Relaxed structures: TaVP2

Films of TaVP2 with (100) faces were cut to different thicknesses. Each has the bulk's composition, and bare surfaces. Indices refer to the conventional cell of the ordered crystal (Imm2). On the tetragonal axes of the simpler crystal in which V and Ta aren't told apart, (100) is of the type {100}. The in-plane lattice was held at the bulk's, and all atoms relaxed.

The (100) surface of TaVP2 (Imm2), 4.9 Å film, relaxed in PBE (GPAW):
12
Lattice="11.0567 0 0 0 3.2947 0 0 0 16.2359" pbc="T T F"
P 1.779 0 6.528
P 4.457 1.647 6.533
Ta 10.987 1.647 6.489
V 8.532 0 6.671
Ta 5.488 0 8.118
P 10.247 0 8.118
V 2.683 1.647 8.118
P 7.518 1.647 8.118
V 8.532 0 9.564
P 1.779 0 9.708
P 4.457 1.647 9.703
Ta 10.987 1.647 9.747

The (100) surface of TaVP2 (Imm2), 6.5 Å film, relaxed in PBE (GPAW):
16
Lattice="11.0567 0 0 0 3.2947 0 0 0 17.8539" pbc="T T F"
P 4.405 1.647 6.298
P 1.707 0 6.573
Ta 10.929 1.647 6.721
V 8.582 0 6.777
Ta 5.574 0 7.84
V 2.737 1.647 7.982
P 7.538 1.647 8.068
P 10.159 0 8.403
P 4.631 1.647 9.451
P 2.009 0 9.786
V 8.265 0 9.872
Ta 0.046 1.647 10.014
Ta 5.4 0 11.133
V 3.054 1.647 11.077
P 7.235 1.647 11.281
P 9.934 0 11.556

The (100) surface of TaVP2 (Imm2), 8.1 Å film, relaxed in PBE (GPAW):
20
Lattice="11.0567 0 0 0 3.2947 0 0 0 19.4718" pbc="T T F"
P 4.47 1.647 6.454
P 1.733 0 6.582
Ta 10.94 1.647 6.551
V 8.494 0 6.677
Ta 5.514 0 8.07
V 2.757 1.647 8.058
P 7.48 1.647 8.064
P 10.13 0 8.206
P 2.011 0 9.736
V 8.296 0 9.736
Ta 0.124 1.647 9.736
P 4.553 1.647 9.736
P 10.13 0 11.265
Ta 5.514 0 11.402
V 2.757 1.647 11.414
P 7.48 1.647 11.408
V 8.494 0 12.795
P 1.733 0 12.89
Ta 10.94 1.647 12.92
P 4.47 1.647 13.018

The (100) surface of TaVP2 (Imm2), 9.7 Å film, relaxed in PBE (GPAW):
24
Lattice="11.0567 0 0 0 3.2947 0 0 0 21.0898" pbc="T T F"
P 4.428 1.647 6.386
P 1.712 0 6.568
Ta 10.923 1.647 6.617
V 8.52 0 6.741
Ta 5.514 0 7.963
V 2.729 1.647 8.023
P 7.485 1.647 8.086
P 10.153 0 8.281
P 4.556 1.647 9.625
P 1.978 0 9.732
V 8.315 0 9.791
Ta 0.076 1.647 9.865
Ta 5.604 0 11.225
V 2.787 1.647 11.299
P 7.507 1.647 11.358
P 10.085 0 11.464
P 4.624 1.647 12.808
P 1.957 0 13.004
V 8.257 0 13.067
Ta 11.042 1.647 13.127
V 2.991 1.647 14.348
Ta 5.394 0 14.473
P 7.241 1.647 14.522
P 9.956 0 14.703
